Computed properties of Zr4PN3 (Pm-3m)

This crystal was built from ZrP (Fm-3m) by replacing 75% of the P by N in an ordered pattern.

We optimised the atoms and lattice with plane-wave PBEsol in VASP, keeping the symmetry. For comparison we relaxed it with the machine-learned potential PET-OMAD-S.

Computing times, on virtual CPUs of a shared Intel Xeon server
Method | k-points | One run
PBEsol (VASP) | 7×7×7 | 53 s on 1 CPU
LAK (VASP) | 7×7×7 | 2.7 min on 1 CPU
PET-OMAD-S | n/a | under 1 s on 1 CPU
One run is the wall time to compute the 8-atom cell from scratch, at fixed geometry with those k-points, plus any analysis of its bands, orbitals and charges, which differs between methods.

The formation energy's elemental references include orthorhombic P. The thermal expansion is from quasi-harmonic theory to first order, for the perfect crystal. Against 85 measured crystals, PBEsol's mean coefficient was typically 8% off in insulators and 12% in metals, mostly too low, and one time in ten a quarter off or more. The phonons were computed in supercells, with k-meshes of their own and a smearing of 0.3 eV. The learned potential's expansion is only a rough guide: typically 10% off PBEsol's, and at times a third or more. A metal's electrons add a small part, which the learned potential leaves out. The heat capacity is that of harmonic phonons and any free electrons at the static lattice, with the work of expansion. Against 97 measured crystals, PBEsol's heat capacity was typically 1.5% off, and one time in ten 5% or more.

Formation energy (eV/atom): PBEsol gives −1.511, PET-OMAD-S gives −1.546
Volume per atom (Å³): PBEsol gives 13.45, PET-OMAD-S gives 13.48
Mean linear thermal expansion coefficient at 300 K (10⁻⁶/K): PBEsol gives 10.19, PET-OMAD-S gives 8.58
Heat capacity at constant pressure at 300 K (J/(K·mol of atoms)): PBEsol gives 21.7, PET-OMAD-S gives 21.2

It has no band gap in PBEsol, and the states at the Fermi level are mainly Zr d.

At 0 K, PBEsol finds no imaginary vibration at the zone centre. Its PBEsol energy of mixing from ZrP and ZrN in the Fm-3m structure is +328 meV/atom.

The crystal is cubic, Pm-3m (No. 221), with a = 4.756 Å. Its sites are N 3d (0, 0, 1/2); P 1b (1/2, 1/2, 1/2); Zr 3c (0, 1/2, 1/2), 1a (0, 0, 0).